Tetragonal TbV4Al8 from first principles

The starting structure is that of GdCr4Al8 (I4/mmm), with Gd replaced by Tb, and Cr replaced by V.

Method
VASP relaxed the atoms and the lattice in PBE, with PBE PAW potentials (Al, V_pv, Tb_3), a 520 eV cutoff, Gaussian smearing of 0.1 eV and 6×6×6 k-points along the computed cell's own vectors. The spins are collinear and spin–orbit coupling is left out, so no moment has an orbital part. An atom's moment is the part within a sphere round it, so the atoms' moments needn't add up to the cell's.

Computing times, on virtual CPUs of a shared server
Method | k-points | Work | Runs | Total CPU time
PBE (VASP) | 6×6×6 | 1 cell of 13 atoms, relaxed | 6 | 2.8 h
A total includes any relaxation, mostly from another method's geometry, and further runs for band edges, spin states, other properties or references, whose cells and meshes can differ.

The 4f electrons of Tb are frozen in the core, as in Tb³⁺, so no computed moment includes theirs. By Hund's rules the free ion has 9 μB, from spin and orbit together, and a crystal's field can lower that. The PBE formation energy is against the pure elements, each relaxed by the same method, and has no fitted corrections. In a test on known compounds, such values lay typically 0.05 eV per atom from measured enthalpies, and over 0.18 in one case of ten. It doesn't show whether the crystal is stable against other compounds.

Structure
The crystal is tetragonal, I4/mmm (No. 139), with a = 9.103 Å, c = 5.227 Å. These and the sites are of the conventional cell, and the computed one has 13 atoms.

Element | Site | Position | Spin moment in PBE, without the 4f electrons of Tb (μB)
Al | 8j | 0, 0.2299, 1/2 | 0.00
Al | 8i | 0, 0.3305, 0 | 0.00
V | 8f | 1/4, 1/4, 1/4 | 0.00
Tb | 2a | 0, 0, 0 | 0.00

Results
Net spin moment of the 13-atom cell, without the 4f electrons of Tb: PBE gives 0.00 μB
Formation energy: PBE gives −0.259 eV/atom
Volume: PBE gives 16.66 Å³ per atom

In PBE the state given has no atom with a moment of 0.1 μB or more, and no gap or one of under 0.1 eV. Its spins started with sizes of 2.5 μB on V. The crystal was first relaxed from a start with parallel spins, and two other patterns of signs were then tried at that geometry. Both ended with much the same moments as the first. An order that wasn't tried may lie lower. The relaxation kept the symmetry of the atoms and their starting spins. Any distortions of under 0.02 Å were then averaged out.